Relaxed structures: LaPt2Al2

In LaPt2Al2, every La atom was replaced by Ce or Lu. Each began in the structure of LaPt2Al2, and the atoms and the lattice relaxed within its symmetry.

LaPt2Al2 (P4/nmm), relaxed in PBEsol (VASP):
{"group": "P4/nmm", "origin": 2, "cell": {"a": 4.316, "c": 10.249}, "sites": [["Al", "2b", 0.25, 0.75, 0.5], ["Al", "2c", 0.25, 0.25, 0.1259], ["La", "2c", 0.25, 0.25, 0.7501], ["Pt", "2a", 0.25, 0.75, 0], ["Pt", "2c", 0.25, 0.25, 0.3683]]}

LaPt2Al2 (P4/nmm), relaxed in MS-B86bl (VASP):
{"group": "P4/nmm", "origin": 2, "cell": {"a": 4.339, "c": 10.312}, "sites": [["Al", "2b", 0.25, 0.75, 0.5], ["Al", "2c", 0.25, 0.25, 0.1252], ["La", "2c", 0.25, 0.25, 0.7503], ["Pt", "2a", 0.25, 0.75, 0], ["Pt", "2c", 0.25, 0.25, 0.3685]]}

CePt2Al2 (P4/nmm), spin-polarized, relaxed in r2SCAN (VASP) (doubtful):
{"group": "P4/nmm", "origin": 2, "cell": {"a": 4.291, "c": 10.253}, "sites": [["Al", "2b", 0.25, 0.75, 0.5], ["Al", "2c", 0.25, 0.25, 0.1266], ["Ce", "2c", 0.25, 0.25, 0.7498], ["Pt", "2a", 0.25, 0.75, 0], ["Pt", "2c", 0.25, 0.25, 0.3671]]}

LuPt2Al2 (P4/nmm), relaxed in MS-B86bl (VASP):
{"group": "P4/nmm", "origin": 2, "cell": {"a": 4.066, "c": 10.73}, "sites": [["Al", "2b", 0.25, 0.75, 0.5], ["Al", "2c", 0.25, 0.25, 0.1331], ["Lu", "2c", 0.25, 0.25, 0.747], ["Pt", "2a", 0.25, 0.75, 0], ["Pt", "2c", 0.25, 0.25, 0.3595]]}

LuPt2Al2 (P4/nmm), held on the lattice of LaPt2Al2, relaxed in PBEsol (VASP):
{"group": "P4/nmm", "origin": 2, "cell": {"a": 4.316, "c": 10.25}, "sites": [["Al", "2b", 0.25, 0.75, 0.5], ["Al", "2c", 0.25, 0.25, 0.1277], ["Lu", "2c", 0.25, 0.25, 0.7552], ["Pt", "2a", 0.25, 0.75, 0], ["Pt", "2c", 0.25, 0.25, 0.3662]]}

LuPt2Al2 (P4/nmm), held on the lattice of LaPt2Al2, relaxed in r2SCAN (VASP):
{"group": "P4/nmm", "origin": 2, "cell": {"a": 4.35, "c": 10.283}, "sites": [["Al", "2b", 0.25, 0.75, 0.5], ["Al", "2c", 0.25, 0.25, 0.1269], ["Lu", "2c", 0.25, 0.25, 0.7534], ["Pt", "2a", 0.25, 0.75, 0], ["Pt", "2c", 0.25, 0.25, 0.3662]]}
